Relaxed structures: Ga3AlN4

In Ga3AlN4, one Ga atom in 12 (site 1 of 3) was replaced by Fe or Zn. All runs used one cell of 32 atoms, in which the atoms and the lattice relaxed.

Fe substituting for Ga (site 1 of 3) in Ga3AlN4 (Cm), 1 in 12, spin-polarized, relaxed in PBEsol:
32
Lattice="-2.5741 -3.1664 4.8384 -2.5741 3.1664 4.8384 -9.083 -3.1664 -4.8298" pbc="T T T"
Al -9.929 -3.167 -3.21
N -7.111 -3.168 -1.715
N -10.225 -3.167 -1.335
N -4.394 -1.583 -1.339
Ga -11.221 -4.75 -0.798
Ga -11.223 -1.583 -0.797
Ga -8.521 -3.164 -0.385
N -8.35 -4.75 0.724
N -8.358 -1.583 0.733
N -2.532 -0.002 0.729
N -11.579 -4.75 1.123
N -5.739 -3.165 1.124
N -11.569 -1.583 1.128
N -5.739 -0.001 1.124
Al -12.503 -3.165 1.628
Al -6.674 -1.583 1.624
Fe -9.825 -4.75 2.006
Ga -9.821 -1.583 2.011
Ga -3.992 0 2.012
N -9.685 -3.165 3.124
N -3.858 -1.583 3.118
N -3.857 1.583 3.119
N -12.8 -3.166 3.503
N -6.969 -1.583 3.499
Ga -7.967 -3.167 4.038
Ga -7.967 0 4.038
Ga -5.264 1.583 4.45
Ga -11.095 -3.169 4.453
Ga -5.261 -1.583 4.453
N -5.106 0.002 5.568
Al -9.249 -1.583 6.461
Ga -6.566 0 6.85

Zn substituting for Ga (site 1 of 3) in Ga3AlN4 (Cm), 1 in 12, relaxed in PBEsol:
32
Lattice="-2.5718 -3.1613 4.8297 -2.5718 3.1613 4.8297 -9.1232 -3.1613 -4.8468" pbc="T T T"
Al -9.975 -3.155 -3.238
N -7.122 -3.192 -1.704
N -10.26 -3.162 -1.356
N -4.412 -1.581 -1.349
Ga -11.267 -4.742 -0.812
Ga -11.263 -1.581 -0.822
Ga -8.556 -3.163 -0.41
N -8.345 -4.742 0.688
N -8.38 -1.581 0.715
N -2.544 -0.007 0.723
N -11.659 -4.742 1.078
N -5.746 -3.159 1.117
N -11.602 -1.581 1.104
N -5.746 -0.003 1.117
Al -12.547 -3.167 1.592
Al -6.686 -1.581 1.611
Zn -9.879 -4.742 1.967
Ga -9.857 -1.581 1.986
Ga -4.001 -0.002 2.003
N -9.694 -3.13 3.126
N -3.859 -1.581 3.107
N -3.859 1.581 3.111
N -12.831 -3.161 3.474
N -6.969 -1.581 3.486
Ga -7.983 -3.158 4.019
Ga -7.983 -0.003 4.019
Ga -11.128 -3.16 4.42
Ga -5.261 -1.581 4.441
Ga -5.277 1.581 4.433
N -5.116 0.007 5.553
Al -9.26 -1.581 6.431
Ga -6.572 0.002 6.833
